Relaxed structures: Ti3Ag

Biaxial strain was applied to Ti3Ag in the (001) plane. Positive strain is tensile. The atoms and the rest of the lattice relaxed, so that the only stress is the imposed one.

Ti3Ag (Pm-3n), relaxed in OFR2 (VASP):
{"group": "Pm-3n", "cell": {"a": 5.084}, "sites": [["Ag", "2a", 0, 0, 0], ["Ti", "6c", 0, 0.5, 0.25]]}

Ti3Ag (Pm-3n), relaxed in r2SCAN+SOC (our DFT code):
{"group": "Pm-3n", "cell": {"a": 5.115}, "sites": [["Ag", "2a", 0, 0, 0], ["Ti", "6c", 0, 0.5, 0.25]]}

Ti3Ag (Pm-3n), relaxed in LDA (SIESTA):
{"group": "Pm-3n", "cell": {"a": 5.02}, "sites": [["Ag", "2a", 0, 0, 0], ["Ti", "6c", 0, 0.5, 0.25]]}

Ti3Ag (Pm-3n), -1% biaxial strain in the (001) plane, relaxed in r2SCAN (our DFT code):
{"group": "P4_2/mmc", "cell": {"a": 5.064, "c": 5.152}, "sites": [["Ag", "2c", 0, 0.5, 0], ["Ti", "2e", 0, 0, 0.25], ["Ti", "4k", 0.2488, 0.5, 0.5]]}

Ti3Ag (Pm-3n), -1% biaxial strain in the (001) plane, relaxed in PBEsol (our DFT code):
{"group": "P4_2/mmc", "cell": {"a": 5.016, "c": 5.101}, "sites": [["Ag", "2c", 0, 0.5, 0], ["Ti", "2e", 0, 0, 0.25], ["Ti", "4k", 0.2489, 0.5, 0.5]]}

Ti3Ag (Pm-3n), -1% biaxial strain in the (001) plane, relaxed in OFR2 (VASP):
{"group": "P4_2/mmc", "cell": {"a": 5.033, "c": 5.118}, "sites": [["Ag", "2c", 0, 0.5, 0], ["Ti", "2e", 0, 0, 0.25], ["Ti", "4k", 0.249, 0.5, 0.5]]}

Ti3Ag (Pm-3n), -1% biaxial strain in the (001) plane, relaxed in r2SCAN+SOC (our DFT code):
{"group": "P4_2/mmc", "cell": {"a": 5.064, "c": 5.152}, "sites": [["Ag", "2c", 0, 0.5, 0], ["Ti", "2e", 0, 0, 0.25], ["Ti", "4k", 0.2488, 0.5, 0.5]]}

Ti3Ag (Pm-3n), -1% biaxial strain in the (001) plane, relaxed in HISS (our DFT code):
{"group": "P4_2/mmc", "cell": {"a": 5.053, "c": 5.16}, "sites": [["Ag", "2c", 0, 0.5, 0], ["Ti", "2e", 0, 0, 0.25], ["Ti", "4k", 0.2473, 0.5, 0.5]]}

Ti3Ag (Pm-3n), -1% biaxial strain in the (001) plane, relaxed in HSE06 (our DFT code):
{"group": "P4_2/mmc", "cell": {"a": 5.061, "c": 5.158}, "sites": [["Ag", "2c", 0, 0.5, 0], ["Ti", "2e", 0, 0, 0.25], ["Ti", "4k", 0.2479, 0.5, 0.5]]}

Ti3Ag (Pm-3n), -2% biaxial strain in the (001) plane, relaxed in r2SCAN (our DFT code):
{"group": "P4_2/mmc", "cell": {"a": 5.013, "c": 5.19}, "sites": [["Ag", "2c", 0, 0.5, 0], ["Ti", "2e", 0, 0, 0.25], ["Ti", "4k", 0.2477, 0.5, 0.5]]}

Ti3Ag (Pm-3n), -2% biaxial strain in the (001) plane, relaxed in PBEsol (our DFT code):
{"group": "P4_2/mmc", "cell": {"a": 4.965, "c": 5.137}, "sites": [["Ag", "2c", 0, 0.5, 0], ["Ti", "2e", 0, 0, 0.25], ["Ti", "4k", 0.2479, 0.5, 0.5]]}

Ti3Ag (Pm-3n), -2% biaxial strain in the (001) plane, relaxed in OFR2 (VASP):
{"group": "P4_2/mmc", "cell": {"a": 4.982, "c": 5.154}, "sites": [["Ag", "2c", 0, 0.5, 0], ["Ti", "2e", 0, 0, 0.25], ["Ti", "4k", 0.248, 0.5, 0.5]]}

Ti3Ag (Pm-3n), -2% biaxial strain in the (001) plane, relaxed in r2SCAN+SOC (our DFT code):
{"group": "P4_2/mmc", "cell": {"a": 5.013, "c": 5.19}, "sites": [["Ag", "2c", 0, 0.5, 0], ["Ti", "2e", 0, 0, 0.25], ["Ti", "4k", 0.2477, 0.5, 0.5]]}

Ti3Ag (Pm-3n), -2% biaxial strain in the (001) plane, relaxed in HISS (our DFT code):
{"group": "P4_2/mmc", "cell": {"a": 5.002, "c": 5.205}, "sites": [["Ag", "2c", 0, 0.5, 0], ["Ti", "2e", 0, 0, 0.25], ["Ti", "4k", 0.2458, 0.5, 0.5]]}

Ti3Ag (Pm-3n), -2% biaxial strain in the (001) plane, relaxed in HSE06 (our DFT code):
{"group": "P4_2/mmc", "cell": {"a": 5.01, "c": 5.198}, "sites": [["Ag", "2c", 0, 0.5, 0], ["Ti", "2e", 0, 0, 0.25], ["Ti", "4k", 0.2464, 0.5, 0.5]]}

Ti3Ag (Pm-3n), -3% biaxial strain in the (001) plane, relaxed in r2SCAN (our DFT code):
{"group": "P4_2/mmc", "cell": {"a": 4.962, "c": 5.228}, "sites": [["Ag", "2c", 0, 0.5, 0], ["Ti", "2e", 0, 0, 0.25], ["Ti", "4k", 0.2466, 0.5, 0.5]]}

Ti3Ag (Pm-3n), -3% biaxial strain in the (001) plane, relaxed in PBEsol (our DFT code):
{"group": "P4_2/mmc", "cell": {"a": 4.915, "c": 5.175}, "sites": [["Ag", "2c", 0, 0.5, 0], ["Ti", "2e", 0, 0, 0.25], ["Ti", "4k", 0.2469, 0.5, 0.5]]}

Ti3Ag (Pm-3n), -3% biaxial strain in the (001) plane, relaxed in OFR2 (VASP):
{"group": "P4_2/mmc", "cell": {"a": 4.931, "c": 5.191}, "sites": [["Ag", "2c", 0, 0.5, 0], ["Ti", "2e", 0, 0, 0.25], ["Ti", "4k", 0.2471, 0.5, 0.5]]}

Ti3Ag (Pm-3n), -3% biaxial strain in the (001) plane, relaxed in r2SCAN+SOC (our DFT code):
{"group": "P4_2/mmc", "cell": {"a": 4.961, "c": 5.229}, "sites": [["Ag", "2c", 0, 0.5, 0], ["Ti", "2e", 0, 0, 0.25], ["Ti", "4k", 0.2467, 0.5, 0.5]]}

Ti3Ag (Pm-3n), -3% biaxial strain in the (001) plane, relaxed in HISS (our DFT code):
{"group": "P4_2/mmc", "cell": {"a": 4.951, "c": 5.246}, "sites": [["Ag", "2c", 0, 0.5, 0], ["Ti", "2e", 0, 0, 0.25], ["Ti", "4k", 0.245, 0.5, 0.5]]}

Ti3Ag (Pm-3n), -3% biaxial strain in the (001) plane, relaxed in HSE06 (our DFT code):
{"group": "P4_2/mmc", "cell": {"a": 4.959, "c": 5.236}, "sites": [["Ag", "2c", 0, 0.5, 0], ["Ti", "2e", 0, 0, 0.25], ["Ti", "4k", 0.2454, 0.5, 0.5]]}

Ti3Ag (Pm-3n), -3% biaxial strain in the (001) plane, relaxed in LDA (SIESTA):
{"group": "P4_2/mmc", "cell": {"a": 4.869, "c": 5.131}, "sites": [["Ag", "2c", 0, 0.5, 0], ["Ti", "2e", 0, 0, 0.25], ["Ti", "4k", 0.2468, 0.5, 0.5]]}

Ti3Ag (Pm-3n), -3% biaxial strain in the (001) plane, other dimensions held, relaxed in r2SCAN (our DFT code):
{"group": "P4_2/mmc", "cell": {"a": 4.962, "c": 5.115}, "sites": [["Ag", "2c", 0, 0.5, 0], ["Ti", "2e", 0, 0, 0.25], ["Ti", "4k", 0.2481, 0.5, 0.5]]}

Ti3Ag (Pm-3n), -3% biaxial strain in the (001) plane, other dimensions held, relaxed in PBEsol (our DFT code):
{"group": "P4_2/mmc", "cell": {"a": 4.915, "c": 5.067}, "sites": [["Ag", "2c", 0, 0.5, 0], ["Ti", "2e", 0, 0, 0.25], ["Ti", "4k", 0.2482, 0.5, 0.5]]}

Ti3Ag (Pm-3n), -3% biaxial strain in the (001) plane, other dimensions held, relaxed in OFR2 (VASP):
{"group": "P4_2/mmc", "cell": {"a": 4.931, "c": 5.084}, "sites": [["Ag", "2c", 0, 0.5, 0], ["Ti", "2e", 0, 0, 0.25], ["Ti", "4k", 0.2483, 0.5, 0.5]]}

Ti3Ag (Pm-3n), -3% biaxial strain in the (001) plane, other dimensions held, relaxed in r2SCAN+SOC (our DFT code):
{"group": "P4_2/mmc", "cell": {"a": 4.961, "c": 5.115}, "sites": [["Ag", "2c", 0, 0.5, 0], ["Ti", "2e", 0, 0, 0.25], ["Ti", "4k", 0.2481, 0.5, 0.5]]}

Ti3Ag (Pm-3n), -3% biaxial strain in the (001) plane, other dimensions held, relaxed in HISS (our DFT code):
{"group": "P4_2/mmc", "cell": {"a": 4.951, "c": 5.104}, "sites": [["Ag", "2c", 0, 0.5, 0], ["Ti", "2e", 0, 0, 0.25], ["Ti", "4k", 0.2467, 0.5, 0.5]]}

Ti3Ag (Pm-3n), -3% biaxial strain in the (001) plane, other dimensions held, relaxed in HSE06 (our DFT code):
{"group": "P4_2/mmc", "cell": {"a": 4.959, "c": 5.112}, "sites": [["Ag", "2c", 0, 0.5, 0], ["Ti", "2e", 0, 0, 0.25], ["Ti", "4k", 0.2472, 0.5, 0.5]]}
